Relaxed structures: Zr2Ni

A uniaxial stress strained Zr2Ni along [110]. Positive strain is tensile. The atoms and the rest of the lattice relaxed, so that the only stress is the imposed one.

Zr2Ni (I4/mcm), +0.75% uniaxial strain along [110], relaxed in r2SCAN:
{"group": "Fmmm", "cell": {"a": 5.237, "b": 9.094, "c": 9.222}, "sites": [["Ni", "8f", 0.25, 0.25, 0.25], ["Zr", "8h", 0, 0.1647, 0.5], ["Zr", "8i", 0, 0, 0.1636]]}

Zr2Ni (I4/mcm), +0.75% uniaxial strain along [110], relaxed in PBEsol:
{"group": "Fmmm", "cell": {"a": 5.141, "b": 9.028, "c": 9.152}, "sites": [["Ni", "8f", 0.25, 0.25, 0.25], ["Zr", "8h", 0, 0.1636, 0.5], ["Zr", "8i", 0, 0, 0.1626]]}

Zr2Ni (I4/mcm), +0.75% uniaxial strain along [110], relaxed in HSE06:
{"group": "Fmmm", "cell": {"a": 5.292, "b": 9.042, "c": 9.17}, "sites": [["Ni", "8f", 0.25, 0.25, 0.25], ["Zr", "8h", 0, 0.1658, 0], ["Zr", "8i", 0, 0, 0.3352]]}

Zr2Ni (I4/mcm), +1.5% uniaxial strain along [110], relaxed in r2SCAN:
{"group": "Fmmm", "cell": {"a": 5.234, "b": 9.036, "c": 9.291}, "sites": [["Ni", "8f", 0.25, 0.25, 0.25], ["Zr", "8h", 0, 0.1651, 0], ["Zr", "8i", 0, 0, 0.337]]}

Zr2Ni (I4/mcm), +1.5% uniaxial strain along [110], relaxed in PBEsol:
{"group": "Fmmm", "cell": {"a": 5.137, "b": 8.975, "c": 9.22}, "sites": [["Ni", "8f", 0.25, 0.25, 0.25], ["Zr", "8h", 0, 0.1639, 0.5], ["Zr", "8i", 0, 0, 0.1621]]}

Zr2Ni (I4/mcm), +1.5% uniaxial strain along [110], relaxed in HSE06:
{"group": "Fmmm", "cell": {"a": 5.286, "b": 8.986, "c": 9.239}, "sites": [["Ni", "8f", 0.25, 0.25, 0.25], ["Zr", "8h", 0, 0.1661, 0], ["Zr", "8i", 0, 0, 0.3358]]}

Zr2Ni (I4/mcm), +2.25% uniaxial strain along [110], relaxed in r2SCAN:
{"group": "Fmmm", "cell": {"a": 5.229, "b": 8.982, "c": 9.36}, "sites": [["Ni", "8f", 0.25, 0.25, 0.25], ["Zr", "8h", 0, 0.1653, 0], ["Zr", "8i", 0, 0, 0.3376]]}

Zr2Ni (I4/mcm), +2.25% uniaxial strain along [110], relaxed in PBEsol:
{"group": "Fmmm", "cell": {"a": 5.133, "b": 8.924, "c": 9.288}, "sites": [["Ni", "8f", 0.25, 0.25, 0.25], ["Zr", "8h", 0, 0.1641, 0.5], ["Zr", "8i", 0, 0, 0.1615]]}

Zr2Ni (I4/mcm), +2.25% uniaxial strain along [110], relaxed in HSE06:
{"group": "Fmmm", "cell": {"a": 5.274, "b": 8.936, "c": 9.307}, "sites": [["Ni", "8f", 0.25, 0.25, 0.25], ["Zr", "8h", 0, 0.1662, 0], ["Zr", "8i", 0, 0, 0.3366]]}

Zr2Ni (I4/mcm), +2.25% uniaxial strain along [110], other dimensions held, relaxed in r2SCAN:
{"group": "Fmmm", "cell": {"a": 5.239, "b": 9.154, "c": 9.36}, "sites": [["Ni", "8f", 0.25, 0.25, 0.25], ["Zr", "8h", 0, 0.1651, 0.5], ["Zr", "8i", 0, 0, 0.1633]]}

Zr2Ni (I4/mcm), +2.25% uniaxial strain along [110], other dimensions held, relaxed in PBEsol:
{"group": "Fmmm", "cell": {"a": 5.144, "b": 9.084, "c": 9.288}, "sites": [["Ni", "8f", 0.25, 0.25, 0.25], ["Zr", "8h", 0, 0.164, 0.5], ["Zr", "8i", 0, 0, 0.1623]]}

Zr2Ni (I4/mcm), +2.25% uniaxial strain along [110], other dimensions held, relaxed in HSE06:
{"group": "Fmmm", "cell": {"a": 5.295, "b": 9.102, "c": 9.307}, "sites": [["Ni", "8f", 0.25, 0.25, 0.25], ["Zr", "8h", 0, 0.1662, 0], ["Zr", "8i", 0, 0, 0.3355]]}
